Relaxed structures: Cu2ZnIn2Se4S

In Cu2ZnIn2Se4S, every Cu atom was replaced by Li, Ag or Au. Each began in the structure of Cu2ZnIn2Se4S, and the atoms and the lattice relaxed within its symmetry.

Cu2ZnIn2Se4S (Cm), relaxed in PBEsol:
{"group": "Cm", "cell": {"a": 20.939, "b": 4.033, "c": 5.662, "beta": 105.69}, "sites": [["Cu", "2a", 0.199, 0, 0.2132], ["Cu", "2a", 0.4987, 0.5, 0.9654], ["In", "2a", 0.0935, 0.5, 0.6053], ["In", "2a", 0.3022, 0.5, 0.8273], ["S", "2a", 0.496, 0, 0.7762], ["Se", "2a", 0.0965, 0, 0.3174], ["Se", "2a", 0.1978, 0.5, 0.9886], ["Se", "2a", 0.3011, 0, 0.5312], ["Se", "2a", 0.4112, 0.5, 0.1773], ["Zn", "2a", 0.4093, 0, 0.4255]]}

Cu2ZnIn2Se4S (Cm), relaxed in HSE12s+SOC:
{"group": "Cm", "cell": {"a": 21.153, "b": 4.082, "c": 5.746, "beta": 105.73}, "sites": [["Cu", "2a", 0.1993, 0, 0.1849], ["Cu", "2a", 0.4986, 0.5, 0.0311], ["In", "2a", 0.0942, 0.5, 0.5833], ["In", "2a", 0.3014, 0.5, 0.7768], ["S", "2a", 0.4976, 0, 0.2298], ["Se", "2a", 0.097, 0, 0.863], ["Se", "2a", 0.1979, 0.5, 0.4178], ["Se", "2a", 0.3024, 0, 0.0612], ["Se", "2a", 0.4076, 0.5, 0.6408], ["Zn", "2a", 0.4092, 0, 0.3945]]}

Li2ZnIn2Se4S (Cm), relaxed in HSE12s+SOC:
{"group": "Cm", "cell": {"a": 21.327, "b": 4.105, "c": 5.885, "beta": 105.88}, "sites": [["In", "2a", 0.094, 0.5, 0.5871], ["In", "2a", 0.3013, 0.5, 0.7752], ["Li", "2a", 0.2002, 0, 0.1881], ["Li", "2a", 0.4979, 0.5, 0.0257], ["S", "2a", 0.4984, 0, 0.2443], ["Se", "2a", 0.0975, 0, 0.8568], ["Se", "2a", 0.1975, 0.5, 0.4303], ["Se", "2a", 0.305, 0, 0.0541], ["Se", "2a", 0.4044, 0.5, 0.6289], ["Zn", "2a", 0.409, 0, 0.3926]]}

Ag2ZnIn2Se4S (Cm), relaxed in r2SCAN:
{"group": "Cm", "cell": {"a": 21.678, "b": 4.159, "c": 6.043, "beta": 106.11}, "sites": [["Ag", "2a", 0.2046, 0, 0.229], ["Ag", "2a", 0.4929, 0.5, 0.969], ["In", "2a", 0.0942, 0.5, 0.5972], ["In", "2a", 0.3024, 0.5, 0.828], ["S", "2a", 0.4971, 0, 0.7343], ["Se", "2a", 0.096, 0, 0.3399], ["Se", "2a", 0.1975, 0.5, 0.9493], ["Se", "2a", 0.3107, 0, 0.57], ["Se", "2a", 0.4009, 0.5, 0.1891], ["Zn", "2a", 0.4088, 0, 0.4216]]}

Ag2ZnIn2Se4S (Cm), relaxed in HSE12s+SOC:
{"group": "Cm", "cell": {"a": 21.702, "b": 4.161, "c": 6.09, "beta": 106.28}, "sites": [["Ag", "2a", 0.2041, 0, 0.2255], ["Ag", "2a", 0.4943, 0.5, 0.9731], ["In", "2a", 0.0942, 0.5, 0.5983], ["In", "2a", 0.3021, 0.5, 0.8269], ["S", "2a", 0.4978, 0, 0.7316], ["Se", "2a", 0.0968, 0, 0.347], ["Se", "2a", 0.1976, 0.5, 0.9454], ["Se", "2a", 0.3102, 0, 0.5737], ["Se", "2a", 0.3997, 0.5, 0.1855], ["Zn", "2a", 0.4084, 0, 0.4204]]}

Au2ZnIn2Se4S (Cm), unstable to distortion according to a learned potential, relaxed in r2SCAN (doubtful: this method may have relaxed the cell to another structure than the given one):
{"group": "Cm", "cell": {"a": 21.534, "b": 4.203, "c": 5.942, "beta": 104.98}, "sites": [["Au", "2a", 0.2032, 0, 0.3436], ["Au", "2a", 0.4835, 0.5, 0.8869], ["In", "2a", 0.1032, 0.5, 0.6049], ["In", "2a", 0.2989, 0.5, 0.8271], ["S", "2a", 0.498, 0, 0.7235], ["Se", "2a", 0.0882, 0, 0.3262], ["Se", "2a", 0.1981, 0.5, 0.9749], ["Se", "2a", 0.3158, 0, 0.5733], ["Se", "2a", 0.4039, 0.5, 0.17], ["Zn", "2a", 0.4123, 0, 0.3969]]}

Au2ZnIn2Se4S (Cm), unstable to distortion according to a learned potential, relaxed in HSE12s+SOC:
{"group": "Cm", "cell": {"a": 21.557, "b": 4.194, "c": 5.923, "beta": 105.5}, "sites": [["Au", "2a", 0.2018, 0, 0.2498], ["Au", "2a", 0.4874, 0.5, 0.9277], ["In", "2a", 0.0987, 0.5, 0.6057], ["In", "2a", 0.3025, 0.5, 0.8277], ["S", "2a", 0.4989, 0, 0.741], ["Se", "2a", 0.0933, 0, 0.3408], ["Se", "2a", 0.1995, 0.5, 0.9666], ["Se", "2a", 0.3097, 0, 0.5672], ["Se", "2a", 0.4034, 0.5, 0.1827], ["Zn", "2a", 0.4099, 0, 0.4181]]}
